Relaxed structures: TaW4Mo

In TaW4Mo, one Ta atom in 4 was replaced by Sc, Ti or Zr. All runs used one cell of 24 atoms, in which the atoms and the lattice relaxed.

TaW4Mo (P21/m), relaxed in HSE06:
{"group": "P2_1/m", "cell": {"a": 5.498, "b": 4.492, "c": 7.798, "beta": 90.09}, "sites": [["Mo", "2e", 0.3332, 0.75, 0.9137], ["Ta", "2e", 0.1674, 0.25, 0.0823], ["W", "2e", 0.002, 0.75, 0.2565], ["W", "2e", 0.166, 0.75, 0.5838], ["W", "2e", 0.3353, 0.25, 0.4195], ["W", "2e", 0.4997, 0.25, 0.7498]]}

TaW4Mo (P21/m), relaxed in HSE12:
{"group": "P2_1/m", "cell": {"a": 5.495, "b": 4.489, "c": 7.792, "beta": 90.08}, "sites": [["Mo", "2e", 0.3332, 0.75, 0.9137], ["Ta", "2e", 0.1674, 0.25, 0.0822], ["W", "2e", 0.0021, 0.75, 0.2567], ["W", "2e", 0.166, 0.75, 0.5838], ["W", "2e", 0.3353, 0.25, 0.4196], ["W", "2e", 0.4997, 0.25, 0.7499]]}

Sc substituting for Ta in TaW4Mo (P21/m), 1 in 4, relaxed in r2SCAN:
24
Lattice="-5.5111 4.5036 -0.0007 5.5111 4.5036 0.0007 0.0059 -4.5036 -7.8252" pbc="T T T"
Sc 0.933 -1.126 -7.188
Mo -1.815 3.378 -7.16
Ta 0.93 3.378 -7.177
Mo -1.853 -1.126 -7.141
W -2.753 1.133 -5.865
W 2.758 1.119 -5.865
W 0.011 1.146 -5.803
W 0.011 5.61 -5.803
W -0.909 -1.126 -4.573
W -0.911 3.378 -4.565
W -3.654 3.378 -4.519
W 1.856 3.378 -4.541
W -1.845 1.115 -3.281
W 0.918 1.127 -3.258
W 3.666 1.137 -3.281
W 0.918 5.629 -3.258
W -0.014 -1.126 -2.005
W -2.762 3.378 -1.962
W -0.02 3.378 -2.039
W 2.756 3.378 -1.956
Mo -3.667 5.61 -0.69
Mo 1.844 5.648 -0.689
Ta -0.919 1.134 -0.642
Ta -0.919 5.622 -0.642

Sc substituting for Ta in TaW4Mo (P21/m), 1 in 4, relaxed in PBEsol:
24
Lattice="-5.4823 4.4795 -0.0001 5.4823 4.4795 0.0001 0.0066 -4.4795 -7.7804" pbc="T T T"
Mo -1.84 -1.12 -7.103
Sc 0.929 -1.12 -7.145
Mo -1.808 3.36 -7.121
Ta 0.926 3.36 -7.136
W -2.737 1.127 -5.833
W 0.012 1.137 -5.777
W 2.746 1.113 -5.833
W 0.012 5.582 -5.777
W -0.904 -1.12 -4.546
W -3.636 3.36 -4.499
W -0.906 3.36 -4.539
W 1.846 3.36 -4.518
W -1.835 1.11 -3.26
W 3.648 1.13 -3.26
W 0.914 1.121 -3.239
W 0.914 5.599 -3.239
W -0.013 -1.12 -1.988
W -0.017 3.36 -2.018
W -2.747 3.36 -1.95
W 2.74 3.36 -1.944
Mo -3.649 5.583 -0.681
Mo 1.834 5.616 -0.681
Ta -0.916 1.128 -0.639
Ta -0.916 5.592 -0.639

Sc substituting for Ta in TaW4Mo (P21/m), 1 in 4, relaxed in HSE06:
24
Lattice="-5.4975 4.4942 0.0008 5.4975 4.4942 -0.0008 0.008 -4.4942 -7.8154" pbc="T T T"
Sc 0.932 -1.124 -7.183
Ta 0.93 3.371 -7.171
Mo -1.848 -1.124 -7.127
Mo -1.807 3.371 -7.149
W -2.746 1.132 -5.864
W 2.751 1.115 -5.864
W 0.013 1.144 -5.789
W 0.013 5.598 -5.789
W -0.908 -1.124 -4.57
W -0.908 3.371 -4.56
W -3.642 3.371 -4.509
W 1.853 3.371 -4.534
W -1.84 1.112 -3.279
W 0.918 1.124 -3.252
W 3.658 1.135 -3.28
W 0.918 5.617 -3.252
W -0.015 -1.124 -2.008
W -2.755 3.371 -1.953
W -0.021 3.371 -2.044
W 2.751 3.371 -1.947
Mo -3.657 5.597 -0.692
Mo 1.84 5.639 -0.693
Ta -0.915 1.133 -0.637
Ta -0.915 5.608 -0.637

Sc substituting for Ta in TaW4Mo (P21/m), 1 in 4, relaxed in HSE12:
24
Lattice="-5.4939 4.492 0.0019 5.4939 4.492 -0.0019 0.0096 -4.492 -7.8137" pbc="T T T"
Sc 0.932 -1.123 -7.183
Ta 0.93 3.369 -7.17
Mo -1.846 -1.123 -7.124
Mo -1.803 3.369 -7.147
W -2.744 1.132 -5.864
W 2.749 1.114 -5.866
W 0.015 1.143 -5.785
W 0.015 5.594 -5.785
W -0.907 -1.123 -4.57
W -0.907 3.369 -4.56
W -3.638 3.369 -4.506
W 1.853 3.369 -4.532
W -1.838 1.111 -3.279
W 0.918 1.124 -3.251
W 3.656 1.135 -3.281
W 0.918 5.614 -3.251
W -0.015 -1.123 -2.01
W -0.022 3.369 -2.047
W -2.752 3.369 -1.95
W 2.75 3.369 -1.944
Mo -3.654 5.593 -0.693
Mo 1.84 5.637 -0.695
Ta -0.914 1.133 -0.635
Ta -0.914 5.605 -0.635

Ti substituting for Ta in TaW4Mo (P21/m), 1 in 4, relaxed in r2SCAN:
24
Lattice="-5.4984 4.4924 -0.0013 5.4984 4.4924 0.0013 0.0049 -4.4924 -7.8002" pbc="T T T"
Ti 0.925 -1.123 -7.157
Ta 0.927 3.369 -7.156
Mo -1.822 -1.123 -7.128
Mo -1.837 3.369 -7.132
W -2.748 1.13 -5.851
W 0.017 1.119 -5.804
W 2.75 1.116 -5.85
W 0.017 5.619 -5.804
W -0.905 -1.123 -4.56
W -0.909 3.369 -4.553
W -3.654 3.369 -4.536
W 1.848 3.369 -4.53
W -1.841 1.121 -3.271
W 3.657 1.125 -3.269
W 0.915 1.124 -3.248
W 0.915 5.615 -3.248
W -0.011 -1.123 -1.996
W -2.751 3.369 -1.955
W -0.008 3.369 -1.997
W 2.744 3.369 -1.945
Mo 1.831 1.128 -0.667
Mo 1.831 5.61 -0.667
Ta -0.915 1.13 -0.639
Ta -0.915 5.608 -0.639

Ti substituting for Ta in TaW4Mo (P21/m), 1 in 4, relaxed in PBEsol:
24
Lattice="-5.4688 4.467 -0.0019 5.4688 4.467 0.0019 0.004 -4.467 -7.7612" pbc="T T T"
Mo -1.811 -1.117 -7.095
Ti 0.921 -1.117 -7.12
Mo 3.638 -1.117 -7.097
Ta 0.922 3.35 -7.119
W -2.732 1.124 -5.823
W 0.016 1.111 -5.782
W 2.737 1.11 -5.821
W 0.016 5.589 -5.782
W -0.901 -1.117 -4.537
W -3.636 3.35 -4.519
W -0.905 3.35 -4.531
W 1.837 3.35 -4.51
W -1.831 1.115 -3.252
W 0.91 1.117 -3.232
W 3.638 1.119 -3.25
W 0.91 5.583 -3.232
W -0.01 -1.117 -1.98
W -0.007 3.35 -1.979
W -2.738 3.35 -1.945
W 2.727 3.35 -1.934
Mo 1.821 1.124 -0.661
Mo 1.821 5.577 -0.661
Ta -0.912 1.124 -0.636
Ta -0.912 5.577 -0.636

Ti substituting for Ta in TaW4Mo (P21/m), 1 in 4, relaxed in HSE06:
24
Lattice="-5.4852 4.4845 0.0006 5.4852 4.4845 -0.0006 0.0077 -4.4845 -7.7838" pbc="T T T"
Mo -1.814 -1.121 -7.11
Ti 0.923 -1.121 -7.146
Mo -1.831 3.363 -7.115
Ta 0.927 3.363 -7.144
W -2.741 1.129 -5.843
W 0.02 1.117 -5.788
W 2.745 1.113 -5.844
W 0.02 5.61 -5.788
W -0.903 -1.121 -4.553
W -3.644 3.363 -4.524
W -0.906 3.363 -4.545
W 1.845 3.363 -4.519
W -1.836 1.119 -3.265
W 3.649 1.123 -3.266
W 0.915 1.122 -3.239
W 0.915 5.605 -3.239
W -0.011 -1.121 -1.996
W -0.009 3.363 -1.997
W -2.743 3.363 -1.945
W 2.739 3.363 -1.935
Mo 1.827 1.126 -0.669
Mo 1.827 5.6 -0.669
Ta -0.912 1.129 -0.634
Ta -0.912 5.598 -0.634

Ti substituting for Ta in TaW4Mo (P21/m), 1 in 4, relaxed in HSE12:
24
Lattice="-5.4816 4.4833 0.0018 5.4816 4.4833 -0.0018 0.0093 -4.4833 -7.7777" pbc="T T T"
Mo -1.811 -1.121 -7.103
Ti 0.923 -1.121 -7.142
Mo -1.828 3.362 -7.108
Ta 0.928 3.362 -7.139
W -2.738 1.129 -5.84
W 0.022 1.117 -5.781
W 2.744 1.113 -5.842
W 0.022 5.608 -5.781
W -0.902 -1.121 -4.55
W -3.641 3.362 -4.518
W -0.904 3.362 -4.542
W 1.844 3.362 -4.515
W -1.834 1.119 -3.263
W 3.648 1.123 -3.265
W 0.915 1.121 -3.236
W 0.915 5.604 -3.236
W -0.011 -1.121 -1.996
W -0.009 3.362 -1.998
W -2.741 3.362 -1.941
W 2.738 3.362 -1.932
Mo 1.826 1.126 -0.67
Mo 1.826 5.599 -0.67
Ta -0.91 1.129 -0.632
Ta -0.91 5.596 -0.632

Zr substituting for Ta in TaW4Mo (P21/m), 1 in 4, relaxed in r2SCAN:
24
Lattice="-5.5195 4.5095 -0.0022 5.5195 4.5095 0.0022 0.0037 -4.5095 -7.8377" pbc="T T T"
Mo -1.856 -1.127 -7.159
Zr 0.934 -1.127 -7.197
Mo -1.817 3.382 -7.167
Ta 0.928 3.382 -7.189
W -2.75 1.122 -5.866
W 2.77 1.133 -5.864
W 0.01 1.146 -5.815
W 0.01 5.619 -5.815
W -0.914 -1.127 -4.568
W -0.912 3.382 -4.571
W -3.66 3.382 -4.528
W 1.856 3.382 -4.548
W -1.849 1.121 -3.287
W 0.917 1.127 -3.263
W 3.671 1.134 -3.285
W 0.917 5.637 -3.263
W -0.012 -1.127 -2.009
W -2.766 3.382 -1.968
W -0.019 3.382 -2.036
W 2.764 3.382 -1.975
Ta -0.931 1.123 -0.651
Mo 1.843 1.109 -0.689
Ta -0.931 5.641 -0.651
Mo 1.843 5.656 -0.689

Zr substituting for Ta in TaW4Mo (P21/m), 1 in 4, relaxed in PBEsol:
24
Lattice="-5.4881 4.484 -0.002 5.4881 4.484 0.002 0.0039 -4.484 -7.7981" pbc="T T T"
Zr 0.929 -1.121 -7.159
Ta 0.924 3.363 -7.152
Mo -1.844 -1.121 -7.126
Mo -1.809 3.363 -7.132
W -2.732 1.116 -5.837
W 0.01 1.137 -5.792
W 2.756 1.126 -5.835
W 0.01 5.589 -5.792
W -0.909 -1.121 -4.545
W -3.64 3.363 -4.511
W -0.907 3.363 -4.549
W 1.845 3.363 -4.528
W -1.838 1.116 -3.268
W 3.65 1.127 -3.266
W 0.913 1.121 -3.247
W 0.913 5.605 -3.247
W -0.011 -1.121 -1.993
W -2.751 3.363 -1.957
W -0.018 3.363 -2.018
W 2.745 3.363 -1.964
Mo 1.832 1.105 -0.682
Mo 1.832 5.621 -0.682
Ta -0.927 1.117 -0.648
Ta -0.927 5.609 -0.648

Zr substituting for Ta in TaW4Mo (P21/m), 1 in 4, relaxed in HSE06:
24
Lattice="-5.5069 4.5004 -0.0011 5.5069 4.5004 0.0011 0.0052 -4.5004 -7.821" pbc="T T T"
Zr 0.932 -1.125 -7.184
Ta 0.927 3.375 -7.176
Mo -1.85 -1.125 -7.141
Mo -1.812 3.375 -7.15
W -2.744 1.121 -5.858
W 2.763 1.129 -5.857
W 0.013 1.143 -5.798
W 0.013 5.608 -5.798
W -0.912 -1.125 -4.561
W -0.909 3.375 -4.563
W -3.65 3.375 -4.517
W 1.852 3.375 -4.537
W -1.844 1.119 -3.282
W 0.916 1.125 -3.254
W 3.663 1.131 -3.28
W 0.916 5.625 -3.254
W -0.012 -1.125 -2.01
W -2.759 3.375 -1.959
W -0.02 3.375 -2.036
W 2.758 3.375 -1.965
Mo 1.838 1.106 -0.69
Mo 1.838 5.644 -0.69
Ta -0.928 1.122 -0.646
Ta -0.928 5.629 -0.646

Zr substituting for Ta in TaW4Mo (P21/m), 1 in 4, relaxed in HSE12:
24
Lattice="-5.5032 4.4996 0.0001 5.5032 4.4996 -0.0001 0.007 -4.4996 -7.8159" pbc="T T T"
Zr 0.933 -1.125 -7.181
Ta 0.927 3.375 -7.173
Mo -1.847 -1.125 -7.135
Mo -1.809 3.375 -7.144
W -2.741 1.121 -5.856
W 2.762 1.129 -5.856
W 0.015 1.143 -5.792
W 0.015 5.607 -5.792
W -0.911 -1.125 -4.559
W -0.908 3.375 -4.561
W -3.647 3.375 -4.512
W 1.852 3.375 -4.533
W -1.842 1.118 -3.28
W 0.917 1.125 -3.252
W 3.661 1.132 -3.28
W 0.917 5.624 -3.252
W -0.013 -1.125 -2.011
W -2.757 3.375 -1.955
W -0.021 3.375 -2.037
W 2.758 3.375 -1.962
Mo 1.837 1.106 -0.691
Mo 1.837 5.644 -0.691
Ta -0.926 1.122 -0.644
Ta -0.926 5.627 -0.644
